Computed properties of ZrPtPd4 (F-43m)

ZrPtPd4 was derived from ZrPtNi4 (F-43m) by replacing Ni by Pd.

How was it computed?
Our DFT code relaxed the cell in r2SCAN, with our DFT code's soft PAW datasets, plane waves to 500 eV, Gaussian smearing of 0.1 eV. A copy was also relaxed with the hybrid HSE06 (our DFT code) and PBEsol (our DFT code).

Computing times, on virtual CPUs of a shared AMD EPYC server
Method | k-points | One run
r2SCAN (our DFT code) | 10×10×10 | 72 s on 1 CPU
PBEsol (our DFT code) | 10×10×10 | 42 s on 1 CPU
TM (VASP) | 10×10×10 | not given
r2SCAN (our DFT code, second run) | 10×10×10 | 41 s on 1 CPU
HSE06 (our DFT code) | 8×8×8 | 50 s on 8 CPUs
PBEsol+DMFT (w2dynamics) | 14×14×14 | not given
One run is the wall time to compute the 6-atom cell from scratch, at fixed geometry with those k-points, plus any analysis of its bands, orbitals and charges, which differs between methods. DMFT's k-points and times are for primitive cells, which can have fewer atoms, and one run covers its bands and all the iterations of its loop.

A machine-learned potential finds that this structure, once disturbed, distorts and gains at least 179 meV per atom. HSE06 tends to make a metal's bands too wide and its moments too large, so a GGA is often nearer to measurement. The density of states is a broadened average over interpolated bands, and can be 20% or more from the value at the Fermi level itself.

Where are the atoms?
The crystal is cubic (F-43m). Its primitive cell in POSCAR format:
ZrPtPd4
1.0
0 3.647 3.647
3.647 0 3.647
3.647 3.647 0
Pd Zr Pt
4 1 1
Direct
0.3754 0.8739 0.3754
0.3754 0.3754 0.8739
0.3754 0.3754 0.3754
0.8739 0.3754 0.3754
0 0 0
0.75 0.75 0.75

What does the calculation predict?
Formation energy (eV/atom): r2SCAN gives −0.448, HSE06 gives −0.532, PBEsol gives −0.430
Volume per atom (Å³): r2SCAN gives 16.17, HSE06 gives 16.07, PBEsol gives 15.84
Bulk modulus (GPa): r2SCAN gives 194, HSE06 gives 192, PBEsol gives 205
Density of states within 0.4 eV of E_F (states/eV per atom): r2SCAN gives 0.62, HSE06 gives 0.47, PBEsol gives 0.66
Shear modulus (GPa): r2SCAN gives 72, HSE06 gives 66, PBEsol gives 81
Debye temperature from elasticity (K): r2SCAN gives 320, HSE06 gives 307, PBEsol gives 339

It has no band gap in r2SCAN. It has none in HSE06 either. Dynamical mean-field theory (PBEsol+DMFT in w2dynamics; U = 5.1 eV and J = 0.7 eV on Pd d) describes the paramagnet at 600 K. Such results depend on U and J. The paramagnet is a Fermi liquid. It has a mass enhancement of 1.1 and no large unscreened d moment.

What is known of its stability?
At 0 K, HSE06 finds a vibration that is very soft or unstable.